Orthorhombic BaNiBi from first principles

The starting structure is that of LiEuBi (Pnma), with Li replaced by Ni, and Eu replaced by Ba.

VASP relaxed the atoms and the lattice in PBE, with PBE PAW potentials (Ni_pv, Ba_sv_GW, Bi), a 520 eV cutoff, Gaussian smearing of 0.1 eV and 3×5×4 k-points along the computed cell's own vectors. The spins are collinear and spin–orbit coupling is left out, so no moment has an orbital part. An atom's moment is the part within a sphere round it, so the atoms' moments needn't add up to the cell's.

Computing times, on virtual CPUs of a shared Intel Xeon server
Method | k-points | Work | Runs | Total CPU time
PBE (VASP) | 3×5×4 | 1 cell of 12 atoms, relaxed | 6 | 4.8 h
A total includes any relaxation, mostly from another method's geometry, and further runs for band edges, spin states, other properties or references, whose cells and meshes can differ.

The PBE formation energy is against the pure elements, each relaxed by the same method, and has no fitted corrections. In a test on known compounds, such values lay typically 0.05 eV per atom from measured enthalpies, and over 0.18 in one case of ten. It doesn't show whether the crystal is stable against other compounds.

The crystal is orthorhombic, Pnma (No. 62), with a = 8.375 Å, b = 4.961 Å, c = 7.758 Å. These and the sites are of the conventional cell, and the computed one has 12 atoms.

Element | Site | Position | Spin moment in PBE (μB)
Ni | 4c | 0.1696, 1/4, 0.0862 | 0.00
Ba | 4c | 0.0258, 3/4, 0.3200 | 0.00
Bi | 4c | 0.3266, 1/4, 0.4030 | 0.00

Property | Method and value
Net spin moment of the 12-atom cell | PBE gives 0.00 μB
Formation energy | PBE gives −0.372 eV/atom
Volume | PBE gives 26.86 Å³ per atom

In PBE the state given has no atom with a moment of 0.1 μB or more, and no gap or one of under 0.1 eV. Its spins started with sizes of 1.5 μB on Ni. The crystal was first relaxed from a start with parallel spins, and two other patterns of signs were then tried at that geometry. Both ended with much the same moments as the first. An order that wasn't tried may lie lower. The relaxation kept the symmetry of the atoms and their starting spins. Any distortions of under 0.02 Å were then averaged out.